Relaxed structures: HfTaSe4

In HfTaSe4, a fraction x of the Hf atoms was replaced by Zr. Every composition used one cell of 12 atoms with 2 of these sites, and the atoms and the lattice relaxed.

HfTaSe4 (C2/m), relaxed in r2SCAN+D3(BJ):
{"group": "C2/m", "cell": {"a": 6.272, "b": 3.62, "c": 12.444, "beta": 90.08}, "sites": [["Hf", "2c", 0, 0, 0.5], ["Se", "4i", 0.1664, 0.5, 0.3704], ["Se", "4i", 0.1669, 0.5, 0.8736], ["Ta", "2a", 0, 0, 0]]}

HfTaSe4 (C2/m), relaxed in rVV10:
{"group": "C2/m", "cell": {"a": 6.352, "b": 3.669, "c": 12.473, "beta": 90.07}, "sites": [["Hf", "2c", 0, 0, 0.5], ["Se", "4i", 0.1665, 0.5, 0.3683], ["Se", "4i", 0.1669, 0.5, 0.8712], ["Ta", "2a", 0, 0, 0]]}

HfZrTa2Se8 (C2/m), relaxed in r2SCAN+D3(BJ):
{"group": "C2/m", "cell": {"a": 25.614, "b": 3.627, "c": 6.284, "beta": 104.12}, "sites": [["Hf", "2d", 0, 0.5, 0.5], ["Se", "4i", 0.0652, 0, 0.7292], ["Se", "4i", 0.0655, 0.5, 0.2345], ["Se", "4i", 0.1868, 0.5, 0.0198], ["Se", "4i", 0.1868, 0, 0.5199], ["Ta", "4i", 0.25, 0, 0.25], ["Zr", "2a", 0, 0, 0]]}

HfZrTa2Se8 (C2/m), relaxed in rVV10:
{"group": "C2/m", "cell": {"a": 25.708, "b": 3.674, "c": 6.362, "beta": 104.26}, "sites": [["Hf", "2d", 0, 0.5, 0.5], ["Se", "4i", 0.0662, 0, 0.7306], ["Se", "4i", 0.0665, 0.5, 0.2352], ["Se", "4i", 0.1856, 0.5, 0.0187], ["Se", "4i", 0.1856, 0, 0.5188], ["Ta", "4i", 0.25, 0, 0.25], ["Zr", "2a", 0, 0, 0]]}

ZrTaSe4 (C2/m), relaxed in r2SCAN+D3(BJ):
{"group": "C2/m", "cell": {"a": 6.295, "b": 3.634, "c": 12.398, "beta": 90.08}, "sites": [["Se", "4i", 0.1665, 0.5, 0.3681], ["Se", "4i", 0.1669, 0.5, 0.8736], ["Ta", "2a", 0, 0, 0], ["Zr", "2c", 0, 0, 0.5]]}

ZrTaSe4 (C2/m), relaxed in rVV10:
{"group": "C2/m", "cell": {"a": 6.37, "b": 3.679, "c": 12.445, "beta": 90.07}, "sites": [["Se", "4i", 0.1666, 0.5, 0.3663], ["Se", "4i", 0.1668, 0.5, 0.8713], ["Ta", "2a", 0, 0, 0], ["Zr", "2c", 0, 0, 0.5]]}
